Relaxed structures: HfTiSe2Te2

Sheets with different numbers of (100) layers were taken from layered HfTiSe2Te2, stacked as in the bulk. Indices refer to the conventional cell of the ordered crystal (P2/m). Each sheet stands free in vacuum, and its atoms and in-plane lattice relaxed.

HfTiSe2Te2 (P2/m), relaxed in PBE+D3(BJ) (GPAW):
{"group": "P2/m", "cell": {"a": 6.31, "b": 3.663, "c": 6.417, "beta": 92.18}, "sites": [["Hf", "1f", 0, 0.5, 0.5], ["Se", "2m", 0.2454, 0, 0.6858], ["Te", "2n", 0.2864, 0.5, 0.1692], ["Ti", "1a", 0, 0, 0]]}

HfTiSe2Te2 (P2/m), relaxed in LDA (SIESTA):
{"group": "P2/m", "cell": {"a": 6.276, "b": 3.649, "c": 6.381, "beta": 92.47}, "sites": [["Hf", "1f", 0, 0.5, 0.5], ["Se", "2m", 0.2429, 0, 0.6861], ["Te", "2n", 0.2848, 0.5, 0.1711], ["Ti", "1a", 0, 0, 0]]}

A sheet of HfTiSe2Te2 (P2/m), 1 layer, relaxed in PBE+D3(BJ) (GPAW):
6
Lattice="3.6321 0 0 0 6.465 0 0 0 16.6221" pbc="T T F"
Te 1.816 5.436 6.474
Se 0 2.073 6.766
Ti 0 0 8.311
Hf 1.816 3.233 8.311
Se 0 4.392 9.856
Te 1.816 1.029 10.148

A sheet of HfTiSe2Te2 (P2/m), 1 layer, relaxed in LDA (SIESTA):
6
Lattice="3.608 0 0 0 6.4028 0 0 0 16.6221" pbc="T T F"
Te 1.804 5.383 6.5
Se 0 2.059 6.79
Ti 0 0 8.311
Hf 1.804 3.201 8.311
Se 0 4.344 9.832
Te 1.804 1.019 10.122

A sheet of HfTiSe2Te2 (P2/m), 2 layers, relaxed in PBE+D3(BJ) (GPAW):
12
Lattice="3.6504 0 0 0 6.4325 0 0 0 22.9522" pbc="T T F"
Te 1.825 5.416 6.459
Se 0 2.056 6.737
Hf 1.825 3.209 8.267
Ti 0 6.417 8.316
Se 0 4.344 9.831
Te 1.825 1.024 10.107
Te 1.825 5.16 12.845
Se 0 1.841 13.121
Ti 0 6.2 14.637
Hf 1.825 2.975 14.685
Se 0 4.128 16.216
Te 1.825 0.768 16.493

A sheet of HfTiSe2Te2 (P2/m), 2 layers, relaxed in LDA (SIESTA):
12
Lattice="3.6344 0 0 0 6.3815 0 0 0 22.9522" pbc="T T F"
Te 1.817 5.383 6.525
Se 0 2.056 6.802
Hf 1.817 3.194 8.303
Ti 0 6.374 8.354
Se 0 4.313 9.847
Te 1.817 1.029 10.121
Te 1.817 5.107 12.831
Se 0 1.823 13.105
Hf 1.817 2.942 14.649
Ti 0 6.143 14.598
Se 0 4.079 16.15
Te 1.817 0.753 16.427
